Relaxed structures: SrAs

In SrAs, every As atom was replaced by P or Sb. Each began in the structure of SrAs, and the atoms and the lattice relaxed within its symmetry.

SrAs (Immm), relaxed in r2SCAN (VASP):
{"group": "Immm", "cell": {"a": 4.656, "b": 6.806, "c": 8.289}, "sites": [["As", "4g", 0, 0.3167, 0], ["Sr", "4i", 0, 0, 0.2776]]}

SrAs (Immm), relaxed in PBEsol (VASP):
{"group": "Immm", "cell": {"a": 4.584, "b": 6.762, "c": 8.211}, "sites": [["As", "4g", 0, 0.3158, 0], ["Sr", "4i", 0, 0, 0.2768]]}

SrAs (Immm), relaxed in vdW-DF3-opt2 (Quantum ESPRESSO):
{"group": "Immm", "cell": {"a": 4.598, "b": 6.773, "c": 8.278}, "sites": [["As", "4g", 0, 0.3133, 0], ["Sr", "4i", 0, 0, 0.278]]}

SrAs (Immm), relaxed in optB88-vdW (SIESTA):
{"group": "Immm", "cell": {"a": 4.631, "b": 6.801, "c": 8.376}, "sites": [["As", "4g", 0, 0.3097, 0], ["Sr", "4i", 0, 0, 0.2799]]}

SrP (Immm), relaxed in r2SCAN (VASP):
{"group": "Immm", "cell": {"a": 4.568, "b": 6.629, "c": 7.969}, "sites": [["P", "4g", 0, 0.3305, 0], ["Sr", "4i", 0, 0, 0.2721]]}

SrP (Immm), relaxed in PBEsol (VASP):
{"group": "Immm", "cell": {"a": 4.498, "b": 6.587, "c": 7.876}, "sites": [["P", "4g", 0, 0.3297, 0], ["Sr", "4i", 0, 0, 0.2712]]}

SrP (Immm), relaxed in vdW-DF3-opt2 (Quantum ESPRESSO):
{"group": "Immm", "cell": {"a": 4.509, "b": 6.597, "c": 7.93}, "sites": [["P", "4g", 0, 0.3277, 0], ["Sr", "4i", 0, 0, 0.272]]}

SrP (Immm), relaxed in optB88-vdW (SIESTA):
{"group": "Immm", "cell": {"a": 4.553, "b": 6.624, "c": 8.041}, "sites": [["P", "4g", 0, 0.3245, 0], ["Sr", "4i", 0, 0, 0.2735]]}

SrSb (Immm), relaxed in r2SCAN (VASP):
{"group": "Immm", "cell": {"a": 4.944, "b": 7.128, "c": 9.056}, "sites": [["Sb", "4g", 0, 0.2977, 0], ["Sr", "4i", 0, 0, 0.288]]}

SrSb (Immm), relaxed in PBEsol (VASP):
{"group": "Immm", "cell": {"a": 4.852, "b": 6.98, "c": 9.021}, "sites": [["Sb", "4g", 0, 0.2928, 0], ["Sr", "4i", 0, 0, 0.2896]]}

SrSb (Immm), relaxed in vdW-DF3-opt2 (Quantum ESPRESSO):
{"group": "Immm", "cell": {"a": 4.86, "b": 7.023, "c": 9.044}, "sites": [["Sb", "4g", 0, 0.2926, 0], ["Sr", "4i", 0, 0, 0.2896]]}

SrSb (Immm), relaxed in optB88-vdW (SIESTA):
{"group": "Immm", "cell": {"a": 4.868, "b": 7.056, "c": 9.159}, "sites": [["Sb", "4g", 0, 0.2879, 0], ["Sr", "4i", 0, 0, 0.2911]]}

SrP (Immm), held on the lattice of SrAs, relaxed in r2SCAN (VASP):
{"group": "Immm", "cell": {"a": 4.657, "b": 6.806, "c": 8.287}, "sites": [["P", "4g", 0, 0.3324, 0], ["Sr", "4i", 0, 0, 0.2752]]}

SrP (Immm), held on the lattice of SrAs, relaxed in PBEsol (VASP):
{"group": "Immm", "cell": {"a": 4.581, "b": 6.767, "c": 8.21}, "sites": [["P", "4g", 0, 0.3317, 0], ["Sr", "4i", 0, 0, 0.2745]]}

SrP (Immm), held on the lattice of SrAs, relaxed in vdW-DF3-opt2 (Quantum ESPRESSO):
{"group": "Immm", "cell": {"a": 4.596, "b": 6.778, "c": 8.276}, "sites": [["P", "4g", 0, 0.3295, 0], ["Sr", "4i", 0, 0, 0.2753]]}

SrP (Immm), held on the lattice of SrAs, relaxed in optB88-vdW (SIESTA):
{"group": "Immm", "cell": {"a": 4.629, "b": 6.804, "c": 8.376}, "sites": [["P", "4g", 0, 0.326, 0], ["Sr", "4i", 0, 0, 0.2765]]}
